Relaxed structures: HfGeO4

Films of HfGeO4 with (001) faces were cut to different thicknesses. Each has the bulk's composition, and bare surfaces. The in-plane lattice was held at the bulk's, and all atoms relaxed.

The (001) surface of HfGeO4 (I41/a), 5.2 Å film, relaxed in PBEsol (GPAW):
12
Lattice="4.8672 0 0 0 4.8672 0 0 0 17.3784" pbc="T T F"
O 1.279 1.384 6.503
O 3.589 3.483 6.503
Ge 0 2.434 7.205
Hf 2.434 0 7.495
O 3.999 1.148 8.14
O 0.868 3.719 8.14
O 1.566 1.148 9.239
O 3.301 3.719 9.239
Hf 0 0 9.883
Ge 2.434 2.434 10.173
O 3.712 1.384 10.875
O 1.155 3.483 10.875

The (001) surface of HfGeO4 (I41/a), 7.9 Å film, relaxed in PBEsol (GPAW):
18
Lattice="4.8672 0 0 0 4.8672 0 0 0 19.9978" pbc="T T F"
O 1.254 1.375 6.48
O 3.613 3.492 6.48
Ge 0 2.434 7.209
Hf 2.434 0 7.459
O 3.974 1.18 8.171
O 0.893 3.687 8.171
O 1.58 1.086 9.18
O 3.287 3.781 9.18
Hf 0 0 9.999
Ge 2.434 2.434 9.999
O 3.781 1.58 10.817
O 1.086 3.287 10.817
O 1.18 0.893 11.827
O 3.687 3.974 11.827
Hf 0 2.434 12.539
Ge 2.434 0 12.789
O 3.492 1.254 13.518
O 1.375 3.613 13.518

The (001) surface of HfGeO4 (I41/a), 10.5 Å film, relaxed in PBEsol (GPAW):
24
Lattice="4.8672 0 0 0 4.8672 0 0 0 22.6172" pbc="T T F"
O 1.25 1.373 6.475
O 3.617 3.494 6.475
Ge 0 2.434 7.208
Hf 2.434 0 7.455
O 3.973 1.183 8.175
O 0.894 3.684 8.175
O 1.582 1.091 9.165
O 3.285 3.776 9.165
Hf 0 0 9.991
Ge 2.434 2.434 9.989
O 3.756 1.581 10.851
O 1.111 3.287 10.851
O 1.111 0.853 11.766
O 3.756 4.014 11.766
Ge 2.434 0 12.628
Hf 0 2.434 12.626
O 3.285 1.342 13.452
O 1.582 3.525 13.452
O 0.894 1.251 14.442
O 3.973 3.617 14.442
Hf 2.434 2.434 15.163
Ge 0 0 15.409
O 3.617 1.06 16.143
O 1.25 3.807 16.143
